Relaxed structures: PuSb

Films of PuSb with (001) faces were cut to different thicknesses. Each has the bulk's composition, and bare surfaces. The in-plane lattice was held at the bulk's, and all atoms relaxed.

PuSb (Fm-3m), spin-polarized, relaxed in PBEsol (our DFT code):
{"group": "Fm-3m", "cell": {"a": 6.156}, "sites": [["Pu", "4a", 0, 0, 0], ["Sb", "4b", 0, 0, 0.5]]}

PuSb (Fm-3m), spin-polarized, relaxed in r2SCAN (VASP):
{"group": "Fm-3m", "cell": {"a": 6.301}, "sites": [["Pu", "4a", 0, 0, 0], ["Sb", "4b", 0, 0, 0.5]]}

PuSb (Fm-3m), spin-polarized, relaxed in OFR2 (VASP):
{"group": "Fm-3m", "cell": {"a": 6.186}, "sites": [["Pu", "4a", 0, 0, 0], ["Sb", "4b", 0, 0, 0.5]]}

The (001) surface of PuSb (Fm-3m), 6.2 Å film, spin-polarized, relaxed in PBEsol (our DFT code):
4
Lattice="4.3529 0 0 0 4.3529 0 0 0 16.0783" pbc="T T F"
Sb 0 0 6.25
Pu 2.176 2.176 6.735
Pu 0 0 9.343
Sb 2.176 2.176 9.828

The (001) surface of PuSb (Fm-3m), 6.2 Å film, spin-polarized, relaxed in r2SCAN (VASP):
4
Lattice="4.4556 0 0 0 4.4556 0 0 0 16.0783" pbc="T T F"
Sb 0 0 6.31
Pu 2.228 2.228 6.628
Pu 0 0 9.451
Sb 2.228 2.228 9.769

The (001) surface of PuSb (Fm-3m), 9.2 Å film, spin-polarized, relaxed in PBEsol (our DFT code):
6
Lattice="4.3529 0 0 0 4.3529 0 0 0 19.1565" pbc="T T F"
Sb 0 0 6.433
Pu 2.176 2.176 6.57
Pu 0 0 9.578
Sb 2.176 2.176 9.578
Pu 2.176 2.176 12.586
Sb 0 0 12.723

The (001) surface of PuSb (Fm-3m), 9.2 Å film, spin-polarized, relaxed in r2SCAN (VASP):
6
Lattice="4.4556 0 0 0 4.4556 0 0 0 19.1565" pbc="T T F"
Sb 0 0 6.348
Pu 2.228 2.228 6.485
Pu 0 0 9.578
Sb 2.228 2.228 9.578
Pu 2.228 2.228 12.671
Sb 0 0 12.809

The (001) surface of PuSb (Fm-3m), 12.3 Å film, spin-polarized, relaxed in PBEsol (our DFT code):
8
Lattice="4.3529 0 0 0 4.3529 0 0 0 22.2348" pbc="T T F"
Sb 0 0 6.366
Pu 2.176 2.176 6.628
Pu 0 0 9.5
Sb 2.176 2.176 9.663
Sb 0 0 12.572
Pu 2.176 2.176 12.735
Pu 0 0 15.606
Sb 2.176 2.176 15.869

The (001) surface of PuSb (Fm-3m), 12.3 Å film, spin-polarized, relaxed in r2SCAN (VASP):
8
Lattice="4.4556 0 0 0 4.4556 0 0 0 22.2348" pbc="T T F"
Sb 0 0 6.285
Pu 2.228 2.228 6.483
Pu 0 0 9.49
Sb 2.228 2.228 9.593
Sb 0 0 12.642
Pu 2.228 2.228 12.744
Pu 0 0 15.752
Sb 2.228 2.228 15.95

The (001) surface of PuSb (Fm-3m), 15.4 Å film, spin-polarized, relaxed in PBEsol (our DFT code):
10
Lattice="4.3529 0 0 0 4.3529 0 0 0 25.313" pbc="T T F"
Sb 0 0 6.404
Pu 2.176 2.176 6.59
Pu 0 0 9.547
Sb 2.176 2.176 9.609
Sb 0 0 12.657
Pu 2.176 2.176 12.657
Sb 2.176 2.176 15.704
Pu 0 0 15.767
Pu 2.176 2.176 18.723
Sb 0 0 18.909

The (001) surface of PuSb (Fm-3m), 15.4 Å film, spin-polarized, relaxed in r2SCAN (VASP):
10
Lattice="4.4556 0 0 0 4.4556 0 0 0 25.313" pbc="T T F"
Sb 0 0 6.248
Pu 2.228 2.228 6.414
Pu 0 0 9.468
Sb 2.228 2.228 9.514
Sb 0 0 12.657
Pu 2.228 2.228 12.657
Pu 0 0 15.845
Sb 2.228 2.228 15.799
Pu 2.228 2.228 18.899
Sb 0 0 19.065
